Relaxed structures: MnPt2Al4

Films of MnPt2Al4 were cut with (0001) or (10-11) faces. Each has the bulk's composition, and bare surfaces. Indices refer to the conventional cell of the ordered crystal (R-3m). The in-plane lattice was held at the bulk's, and all atoms relaxed.

The (0001) surface of MnPt2Al4 (R-3m), 13.5 Å film, spin-polarized, relaxed in PBEsol (GPAW):
14
Lattice="4.2164 0 0 -2.1082 3.6515 0 0 0 24.9678" pbc="T T F"
Al 0 2.434 6.609
Pt 0 0 7.47
Al 2.108 1.217 8.073
Mn 0 2.434 9.156
Al 0 0 10.051
Pt 2.108 1.217 10.725
Al 0 2.434 11.71
Al 2.108 1.217 13.258
Pt 0 2.434 14.243
Al 0 0 14.916
Mn 2.108 1.217 15.811
Al 0 2.434 16.895
Pt 0 0 17.497
Al 2.108 1.217 18.359

The (0001) surface of MnPt2Al4 (R-3m), 13.5 Å film, spin-polarized, relaxed in r2SCAN (VASP) (doubtful):
14
Lattice="4.2626 0 0 -2.1313 3.6915 0 0 0 24.9678" pbc="T T F"
Al 0 2.461 6.523
Pt 0 0 7.429
Al 2.131 1.23 7.916
Mn 0 2.461 9.132
Al 0 0 10.094
Pt 2.131 1.23 10.692
Al 0 2.461 11.757
Al 2.131 1.23 13.211
Pt 0 2.461 14.275
Al 0 0 14.873
Mn 2.131 1.23 15.836
Al 0 2.461 17.052
Pt 0 0 17.539
Al 2.131 1.23 18.445

The (10-11) surface of MnPt2Al4 (R-3m), 10.8 Å film, spin-polarized, relaxed in PBEsol (GPAW):
21
Lattice="7.1975 0 0 -1.235 4.0314 0 0 0 22.9135" pbc="T T F"
Al 1.157 0.354 6.564
Pt 4.789 3.672 7.121
Al 2.416 2.945 7.417
Mn 0.001 2.205 7.753
Al 4.72 1.446 8.237
Pt 2.336 0.716 8.81
Al 5.861 4 9.266
Al 1.318 2.609 10.112
Pt 6.062 1.857 10.532
Al 3.693 1.131 10.983
Mn 1.235 0.378 11.457
Al 4.74 3.657 11.93
Pt 2.37 2.931 12.381
Al -0.083 2.179 12.802
Al 2.572 0.788 13.647
Pt 0.134 0.041 14.104
Al 3.712 3.342 14.677
Mn 1.234 2.583 15.161
Al 6.017 1.843 15.497
Pt 3.644 1.116 15.793
Al 1.313 0.402 16.35

The (10-11) surface of MnPt2Al4 (R-3m), 10.8 Å film, spin-polarized, relaxed in r2SCAN (VASP) (doubtful):
21
Lattice="7.2708 -0.0017 0 -1.2486 4.0756 0 0 0 22.9135" pbc="T T F"
Al 1.334 0.409 6.381
Pt 4.951 3.746 7.094
Al 2.526 3.003 7.296
Mn -0.004 2.228 7.683
Al 4.762 1.459 8.195
Pt 2.373 0.727 8.733
Al 5.879 4.03 9.271
Al 1.404 2.659 10.002
Pt 6.165 1.889 10.583
Al 3.776 1.157 10.936
Mn 1.248 0.382 11.457
Al 4.742 3.682 11.977
Pt 2.352 2.95 12.33
Al -0.157 2.181 12.912
Al 2.639 0.808 13.643
Pt 0.122 0.037 14.181
Al 3.756 3.38 14.718
Mn 1.25 2.612 15.23
Al 5.992 1.836 15.618
Pt 3.566 1.092 15.82
Al 1.161 0.356 16.533
